Relaxed structures: SnF2

Films of SnF2 with (001) faces were cut to different thicknesses. Each has the bulk's composition, and bare surfaces. The in-plane lattice was held at the bulk's, and all atoms relaxed.

The (001) surface of SnF2 (P41212), 6.2 Å film, relaxed in PBEsol (GPAW):
9
Lattice="5.0503 0 0 0 5.0503 0 0 0 18.4199" pbc="T T F"
F 0.935 1.252 7.055
Sn 2.758 2.151 7.389
F 3.625 4.354 7.838
F 1.432 3.137 8.924
Sn 0.039 0.039 9.21
F 3.137 1.432 9.496
F 4.354 3.625 10.582
Sn 2.151 2.758 11.031
F 1.252 0.935 11.364

The (001) surface of SnF2 (P41212), 10.3 Å film, relaxed in PBEsol (GPAW):
15
Lattice="5.0503 0 0 0 5.0503 0 0 0 22.5427" pbc="T T F"
Sn 2.509 2.772 7.229
F 0.986 1.165 7.628
F 3.715 4.609 7.746
F 1.209 3.605 8.608
F 3.454 2.138 8.983
Sn 5.022 0.262 9.252
F 2.566 0.432 10.969
Sn 2.579 2.471 11.271
F 4.619 2.484 11.573
Sn 4.788 0.028 13.291
F 2.913 1.596 13.56
F 1.445 3.841 13.935
F 0.441 1.336 14.797
F 3.885 4.064 14.915
Sn 2.279 2.541 15.313
